CdNiO2 (R-3m)

The starting structure is that of NiO (Fm-3m), with half of the Ni replaced by Cd in one ordered arrangement.

We optimised the atoms and lattice with plane-wave PBEsol in VASP, keeping the symmetry. For comparison we relaxed it with the machine-learned potential PET-OMat-S.

Computing times, on virtual CPUs of a shared server
Method | k-points | One run
PBEsol (VASP) | 13×13×13 | 3.3 min on 12 CPUs
PET-OMat-S | n/a | under 1 s on 1 CPU
One run is the wall time to compute the 8-atom cell from scratch, at fixed geometry with those k-points, plus any analysis of its bands, orbitals and charges, which differs between methods.

PBEsol often misses the gap of magnetic compounds like this one. Bulk CdNiO2 was computed with one antiparallel order, which can lower its symmetry. At its relaxed geometry under PBEsol, the parallel order ends about 25 meV per magnetic atom higher, and no other order was tried.

The crystal is trigonal (R-3m). Its 8-atom cell in POSCAR format:
CdNiO2
1.0
3.1197 0 0
-1.5598 -2.7017 0
-1.5598 0.9006 -10.2664
O Ni Cd
4 2 2
Direct
0.2367 0.6184 0.8551
0.7633 0.8816 0.6449
0.2367 0.1184 0.3551
0.7633 0.3816 0.1449
0.5 0.25 0.75
0.5 0.75 0.25
0 0 0
0 0.5 0.5

Cd has 6 O at 2.34 Å; Ni has 6 O at 2.10 Å.

Formation energy (eV/atom): PBEsol gives −0.788
Volume per atom (Å³): PBEsol gives 10.82, PET-OMat-S gives 11.39
Bulk modulus (GPa): PET-OMat-S gives 157

It has no band gap in PBEsol.

At 0 K, PET-OMat-S finds no imaginary vibration in a supercell of 32 atoms.